Relaxed structures: CuAlBr4

Films of CuAlBr4 with (101) faces were cut to different thicknesses. Each has the bulk's composition, and bare surfaces. The in-plane lattice was held at the bulk's, and all atoms relaxed.

CuAlBr4 (P-42c), relaxed in HSE06 (VASP):
{"group": "P-42c", "cell": {"a": 5.975, "c": 10.514}, "sites": [["Al", "2b", 0, 0.5, 0.75], ["Br", "8n", 0.2265, 0.2741, 0.6254], ["Cu", "2e", 0, 0, 0]]}

CuAlBr4 (P-42c), relaxed in PBEsol (GPAW):
{"group": "P-42c", "cell": {"a": 5.723, "c": 10.442}, "sites": [["Al", "2b", 0, 0.5, 0.75], ["Br", "8n", 0.2421, 0.266, 0.6247], ["Cu", "2e", 0, 0, 0]]}

The (101) surface of CuAlBr4 (P-42c), 5.0 Å film, relaxed in HSE06 (VASP):
12
Lattice="12.0922 0 0 0 5.9759 0 0 0 16.6782" pbc="T T F"
Br 0.323 4.624 6.506
Br 6.38 1.584 6.57
Br 8.759 4.249 7.606
Br 2.644 1.345 7.722
Cu 4.73 0.242 7.793
Al 6.971 2.973 8.339
Al 0.925 5.808 8.339
Cu 9.212 0.242 8.885
Br 11.299 1.345 8.957
Br 5.183 4.249 9.072
Br 7.563 1.584 10.108
Br 1.527 4.624 10.172

The (101) surface of CuAlBr4 (P-42c), 5.0 Å film, relaxed in PBEsol (GPAW):
12
Lattice="11.9078 0 0 0 5.7235 0 0 0 16.6782" pbc="T T F"
Br 6.331 1.424 6.528
Br 0.277 4.399 6.505
Br 8.691 4.061 7.613
Br 2.625 1.387 7.698
Cu 4.668 0.274 7.799
Al 6.865 2.807 8.339
Al 0.911 5.583 8.339
Cu 9.062 0.274 8.879
Br 11.105 1.387 8.981
Br 5.039 4.061 9.065
Br 7.399 1.424 10.15
Br 1.545 4.399 10.173

The (101) surface of CuAlBr4 (P-42c), 5.0 Å film, relaxed in r2SCAN (VASP):
12
Lattice="12.0263 0 0 0 5.7635 0 0 0 16.6782" pbc="T T F"
Br 6.344 1.46 6.55
Br 0.306 4.457 6.507
Br 8.728 4.085 7.579
Br 2.646 1.38 7.712
Cu 4.68 0.235 7.812
Al 6.933 2.827 8.339
Al 0.92 5.638 8.339
Cu 9.186 0.235 8.866
Br 11.221 1.38 8.966
Br 5.138 4.085 9.099
Br 7.523 1.46 10.128
Br 1.534 4.457 10.171

The (101) surface of CuAlBr4 (P-42c), 10.0 Å film, relaxed in HSE06 (VASP):
24
Lattice="12.0922 0 0 0 5.9759 0 0 0 21.6876" pbc="T T F"
Br 6.484 1.633 6.386
Br 0.539 4.55 6.472
Cu 4.877 0.314 7.622
Br 8.807 4.363 7.615
Br 2.734 1.379 7.746
Al 7.058 2.993 8.195
Al 0.971 5.88 8.238
Br 11.292 1.324 8.768
Br 5.186 4.244 8.81
Cu 9.398 5.943 9.51
Br 7.514 1.608 9.987
Br 1.519 4.614 10.121
Br 9.626 4.614 11.566
Br 3.631 1.608 11.7
Cu 1.747 5.943 12.178
Br 11.945 1.324 12.92
Br 5.96 4.244 12.877
Al 4.087 2.993 13.493
Al 10.174 5.88 13.45
Br 8.411 1.379 13.941
Cu 6.268 0.314 14.065
Br 2.338 4.363 14.073
Br 10.606 4.55 15.216
Br 4.661 1.633 15.301

The (101) surface of CuAlBr4 (P-42c), 10.0 Å film, relaxed in PBEsol (GPAW):
24
Lattice="11.9078 0 0 0 5.7235 0 0 0 21.6876" pbc="T T F"
Br 6.374 1.509 6.415
Br 0.469 4.339 6.522
Br 8.699 4.2 7.646
Cu 4.783 0.361 7.736
Br 2.683 1.417 7.845
Al 6.928 2.847 8.261
Al 0.917 5.639 8.32
Br 11.069 1.358 8.881
Br 5.046 4.083 8.921
Cu 9.235 5.673 9.536
Br 7.365 1.463 10.074
Br 1.466 4.314 10.176
Br 9.509 4.314 11.512
Br 3.61 1.463 11.613
Cu 1.74 5.673 12.152
Br 11.814 1.358 12.807
Br 5.929 4.083 12.766
Al 4.047 2.847 13.427
Al 10.058 5.639 13.368
Br 8.292 1.417 13.843
Cu 6.192 0.361 13.951
Br 2.277 4.2 14.041
Br 10.506 4.339 15.165
Br 4.601 1.509 15.273

The (101) surface of CuAlBr4 (P-42c), 10.0 Å film, relaxed in r2SCAN (VASP):
24
Lattice="12.0263 0 0 0 5.7635 0 0 0 21.6876" pbc="T T F"
Br 6.41 1.541 6.424
Br 0.467 4.387 6.493
Br 8.744 4.216 7.644
Cu 4.802 0.338 7.711
Br 2.687 1.392 7.803
Al 6.985 2.868 8.258
Al 0.915 5.68 8.284
Br 11.187 1.35 8.84
Br 5.114 4.105 8.915
Cu 9.336 5.719 9.529
Br 7.44 1.489 10.059
Br 1.456 4.377 10.147
Br 9.628 4.377 11.541
Br 3.644 1.489 11.629
Cu 1.748 5.719 12.159
Br 11.924 1.35 12.847
Br 5.97 4.105 12.773
Al 4.1 2.868 13.43
Al 10.169 5.68 13.404
Br 8.397 1.392 13.884
Cu 6.282 0.338 13.976
Br 2.34 4.216 14.043
Br 10.617 4.387 15.195
Br 4.675 1.541 15.264

The (101) surface of CuAlBr4 (P-42c), 15.0 Å film, relaxed in HSE06 (VASP):
36
Lattice="12.0922 0 0 0 5.9759 0 0 0 26.697" pbc="T T F"
Br 6.526 1.624 6.357
Br 0.551 4.553 6.376
Cu 4.9 0.306 7.573
Br 2.758 1.376 7.641
Br 8.844 4.355 7.59
Al 0.993 5.882 8.14
Al 7.091 2.985 8.165
Br 11.313 1.323 8.684
Br 5.218 4.241 8.765
Cu 9.426 5.948 9.464
Br 7.555 1.606 9.963
Br 1.535 4.623 10.025
Br 3.686 1.644 11.534
Br 9.727 4.609 11.537
Cu 1.866 0.007 12.06
Br 12.017 1.361 12.831
Br 5.976 4.348 12.8
Al 4.174 3 13.348
Al 10.22 5.973 13.348
Br 8.423 1.361 13.866
Br 2.372 4.348 13.897
Cu 6.482 0.007 14.637
Br 4.662 1.644 15.163
Br 10.713 4.609 15.16
Br 0.793 1.606 16.734
Br 6.813 4.623 16.672
Cu 11.014 5.948 17.233
Br 3.13 4.241 17.932
Br 9.127 1.323 18.013
Al 1.257 2.985 18.532
Al 7.355 5.882 18.557
Cu 3.448 0.306 19.124
Br 5.589 1.376 19.056
Br 11.596 4.355 19.107
Br 1.822 1.624 20.34
Br 7.797 4.553 20.321

The (101) surface of CuAlBr4 (P-42c), 15.0 Å film, relaxed in PBEsol (GPAW):
36
Lattice="11.9078 0 0 0 5.7235 0 0 0 26.697" pbc="T T F"
Br 6.437 1.503 6.442
Br 0.467 4.362 6.477
Cu 4.814 0.354 7.731
Br 8.746 4.199 7.682
Br 2.715 1.419 7.767
Al 6.973 2.845 8.29
Al 0.943 5.657 8.271
Br 11.103 1.373 8.874
Br 5.084 4.084 8.928
Cu 9.275 5.686 9.559
Br 7.41 1.469 10.111
Br 1.49 4.339 10.127
Br 3.638 1.517 11.509
Br 9.591 4.306 11.535
Cu 1.822 5.716 12.088
Br 11.86 1.362 12.83
Br 5.924 4.197 12.756
Al 4.11 2.863 13.348
Al 10.064 5.696 13.348
Br 8.268 1.362 13.867
Br 2.297 4.197 13.941
Cu 6.399 5.716 14.609
Br 4.583 1.517 15.188
Br 10.537 4.306 15.162
Br 0.81 1.469 16.586
Br 6.731 4.339 16.57
Cu 10.853 5.686 17.138
Br 9.025 1.373 17.823
Br 3.137 4.084 17.769
Al 1.248 2.845 18.407
Al 7.277 5.657 18.426
Br 5.505 1.419 18.93
Cu 3.406 0.354 18.966
Br 11.382 4.199 19.015
Br 7.754 4.362 20.22
Br 1.784 1.503 20.255

The (101) surface of CuAlBr4 (P-42c), 15.0 Å film, relaxed in r2SCAN (VASP):
36
Lattice="12.0263 0 0 0 5.7635 0 0 0 26.697" pbc="T T F"
Br 6.423 1.55 6.433
Br 0.432 4.417 6.41
Cu 4.791 0.343 7.692
Br 2.679 1.404 7.717
Br 8.749 4.234 7.655
Al 0.904 5.698 8.204
Al 6.992 2.881 8.266
Br 11.182 1.365 8.803
Br 5.119 4.121 8.912
Cu 9.339 5.742 9.542
Br 7.455 1.509 10.072
Br 1.446 4.384 10.055
Br 3.669 1.517 11.517
Br 9.673 4.359 11.538
Cu 1.824 5.73 12.044
Br 11.959 1.337 12.818
Br 5.962 4.193 12.788
Al 4.151 2.857 13.348
Al 10.164 5.731 13.348
Br 8.37 1.337 13.879
Br 2.34 4.193 13.909
Cu 6.478 5.73 14.653
Br 4.633 1.517 15.18
Br 10.655 4.359 15.159
Br 0.848 1.509 16.625
Br 6.856 4.384 16.642
Cu 10.99 5.742 17.155
Br 3.184 4.121 17.785
Br 9.146 1.365 17.894
Al 1.31 2.881 18.431
Al 7.398 5.698 18.493
Cu 3.511 0.343 19.005
Br 5.624 1.404 18.98
Br 11.58 4.234 19.042
Br 1.879 1.55 20.264
Br 7.87 4.417 20.287
